Relaxed structures: NbRu3Ge2

One point defect at a time was put into NbRu3Ge2: Ge vacancy; Ge-on-Nb antisite; Ru vacancy (13-fold site). The perfect cell has 24 atoms. Its lattice was held, and the atoms relaxed.

NbRu3Ge2 (P4/mmm), relaxed in LDA (VASP):
{"group": "P4/mmm", "cell": {"a": 2.981, "c": 9.439}, "sites": [["Ge", "2g", 0, 0, 0.3388], ["Nb", "1a", 0, 0, 0], ["Ru", "1d", 0.5, 0.5, 0.5], ["Ru", "2h", 0.5, 0.5, 0.1867]]}

A neutral Ge vacancy in NbRu3Ge2 (P4/mmm), 24-atom cell, relaxed in r2SCAN (our DFT code):
{"group": "I4mm", "cell": {"a": 6.011, "c": 18.982}, "sites": [["Ge", "2a", 0, 0, 0.3231], ["Ge", "2a", 0, 0, 0.6695], ["Ge", "2a", 0, 0, 0.8287], ["Ge", "4b", 0, 0.5, 0.1695], ["Ge", "4b", 0, 0.5, 0.3302], ["Nb", "2a", 0, 0, 0.0025], ["Nb", "2a", 0, 0, 0.5062], ["Nb", "4b", 0, 0.5, 0.0008], ["Ru", "8c", 0.2457, 0.2457, 0.751], ["Ru", "8c", 0.2486, 0.2486, 0.4097], ["Ru", "8c", 0.2498, 0.2498, 0.0893]]}

A neutral Ge vacancy in NbRu3Ge2 (P4/mmm), 24-atom cell, relaxed in PBEsol (our DFT code):
{"group": "I4mm", "cell": {"a": 5.983, "c": 18.907}, "sites": [["Ge", "2a", 0, 0, 0.3236], ["Ge", "2a", 0, 0, 0.669], ["Ge", "2a", 0, 0, 0.8287], ["Ge", "4b", 0, 0.5, 0.1696], ["Ge", "4b", 0, 0.5, 0.3302], ["Nb", "2a", 0, 0, 0.0023], ["Nb", "2a", 0, 0, 0.5065], ["Nb", "4b", 0, 0.5, 0.001], ["Ru", "8c", 0.2466, 0.2466, 0.7504], ["Ru", "8c", 0.2483, 0.2483, 0.4096], ["Ru", "8c", 0.2486, 0.2486, 0.0898]]}

A neutral Ge-on-Nb antisite in NbRu3Ge2 (P4/mmm), 24-atom cell, relaxed in r2SCAN (our DFT code):
{"group": "I4/mmm", "cell": {"a": 6.011, "c": 18.982}, "sites": [["Ge", "2a", 0, 0, 0], ["Ge", "4e", 0, 0, 0.1721], ["Ge", "4e", 0, 0, 0.3333], ["Ge", "8g", 0, 0.5, 0.1691], ["Nb", "2b", 0, 0, 0.5], ["Nb", "4c", 0, 0.5, 0], ["Ru", "8f", 0.25, 0.25, 0.25], ["Ru", "16m", 0.2479, 0.2479, 0.0909]]}

A neutral Ge-on-Nb antisite in NbRu3Ge2 (P4/mmm), 24-atom cell, relaxed in PBEsol (our DFT code):
{"group": "I4/mmm", "cell": {"a": 5.983, "c": 18.907}, "sites": [["Ge", "2a", 0, 0, 0], ["Ge", "4e", 0, 0, 0.1719], ["Ge", "4e", 0, 0, 0.3331], ["Ge", "8g", 0, 0.5, 0.1691], ["Nb", "2b", 0, 0, 0.5], ["Nb", "4c", 0, 0.5, 0], ["Ru", "8f", 0.25, 0.25, 0.25], ["Ru", "16m", 0.248, 0.248, 0.0907]]}

A neutral Ru vacancy (13-fold site) in NbRu3Ge2 (P4/mmm), 24-atom cell, relaxed in r2SCAN (our DFT code):
{"group": "I4mm", "cell": {"a": 6.011, "c": 18.982}, "sites": [["Ge", "8c", 0.2418, 0.2418, 0.4179], ["Ge", "8c", 0.2487, 0.2487, 0.0807], ["Nb", "8c", 0.2476, 0.2476, 0.252], ["Ru", "2a", 0, 0, 0.1603], ["Ru", "2a", 0, 0, 0.5015], ["Ru", "2a", 0, 0, 0.6617], ["Ru", "2a", 0, 0, 0.8427], ["Ru", "2a", 0, 0, 0.9982], ["Ru", "4b", 0, 0.5, 0.1559], ["Ru", "4b", 0, 0.5, 0.3409], ["Ru", "4b", 0, 0.5, 0.4982]]}

A neutral Ru vacancy (13-fold site) in NbRu3Ge2 (P4/mmm), 24-atom cell, relaxed in PBEsol (our DFT code):
{"group": "I4mm", "cell": {"a": 5.983, "c": 18.907}, "sites": [["Ge", "8c", 0.2422, 0.2422, 0.4178], ["Ge", "8c", 0.2488, 0.2488, 0.0806], ["Nb", "8c", 0.2473, 0.2473, 0.252], ["Ru", "2a", 0, 0, 0.1596], ["Ru", "2a", 0, 0, 0.5013], ["Ru", "2a", 0, 0, 0.6619], ["Ru", "2a", 0, 0, 0.8422], ["Ru", "2a", 0, 0, 0.9976], ["Ru", "4b", 0, 0.5, 0.1569], ["Ru", "4b", 0, 0.5, 0.3409], ["Ru", "4b", 0, 0.5, 0.4986]]}

A neutral Ru vacancy (13-fold site) in NbRu3Ge2 (P4/mmm), 24-atom cell, relaxed in LDA (VASP):
{"group": "I4mm", "cell": {"a": 5.962, "c": 18.877}, "sites": [["Ge", "8c", 0.2427, 0.2427, 0.4179], ["Ge", "8c", 0.2487, 0.2487, 0.0806], ["Nb", "8c", 0.2483, 0.2483, 0.2519], ["Ru", "2a", 0, 0, 0.1596], ["Ru", "2a", 0, 0, 0.4999], ["Ru", "2a", 0, 0, 0.6597], ["Ru", "2a", 0, 0, 0.8441], ["Ru", "2a", 0, 0, 0.9987], ["Ru", "4b", 0, 0.5, 0.1565], ["Ru", "4b", 0, 0.5, 0.3416], ["Ru", "4b", 0, 0.5, 0.4987]]}
